Relaxed structures: BaAl2SnO6

Hydrostatic pressure was applied to BaAl2SnO6. The atoms and the lattice relaxed at each pressure.

BaAl2SnO6 (R32), at 1.5 GPa, relaxed in PBE (VASP):
{"group": "R32", "cell": {"a": 5.394, "c": 13.524}, "sites": [["Al", "6c", 0, 0, 0.2411], ["Ba", "3b", 0, 0, 0.5], ["O", "9d", 0, 0.3844, 0], ["O", "9e", 0, 0.5315, 0.5], ["Sn", "3a", 0, 0, 0]]}

BaAl2SnO6 (R32), at 3 GPa, relaxed in PBE (VASP):
{"group": "R32", "cell": {"a": 5.379, "c": 13.466}, "sites": [["Al", "6c", 0, 0, 0.2415], ["Ba", "3b", 0, 0, 0.5], ["O", "9d", 0, 0.3853, 0], ["O", "9e", 0, 0.5313, 0.5], ["Sn", "3a", 0, 0, 0]]}

BaAl2SnO6 (R32), at 4.5 GPa, relaxed in PBE (VASP):
{"group": "R32", "cell": {"a": 5.364, "c": 13.41}, "sites": [["Al", "6c", 0, 0, 0.242], ["Ba", "3b", 0, 0, 0.5], ["O", "9d", 0, 0.3861, 0], ["O", "9e", 0, 0.5311, 0.5], ["Sn", "3a", 0, 0, 0]]}

BaAl2SnO6 (R32), at 6 GPa, relaxed in PBE (VASP):
{"group": "R32", "cell": {"a": 5.35, "c": 13.357}, "sites": [["Al", "6c", 0, 0, 0.2423], ["Ba", "3b", 0, 0, 0.5], ["O", "9d", 0, 0.3869, 0], ["O", "9e", 0, 0.531, 0.5], ["Sn", "3a", 0, 0, 0]]}
